Relaxed structures: TaNbTe8

In TaNbTe8, every Te atom was replaced by S or Se. Each began in the structure of TaNbTe8, and the atoms and the lattice relaxed within its symmetry.

TaNbTe8 (P422), relaxed in PBE (GPAW):
{"group": "P422", "cell": {"a": 6.61, "c": 6.914}, "sites": [["Nb", "1b", 0, 0, 0.5], ["Ta", "1a", 0, 0, 0], ["Te", "8p", 0.1404, 0.3221, 0.2499]]}
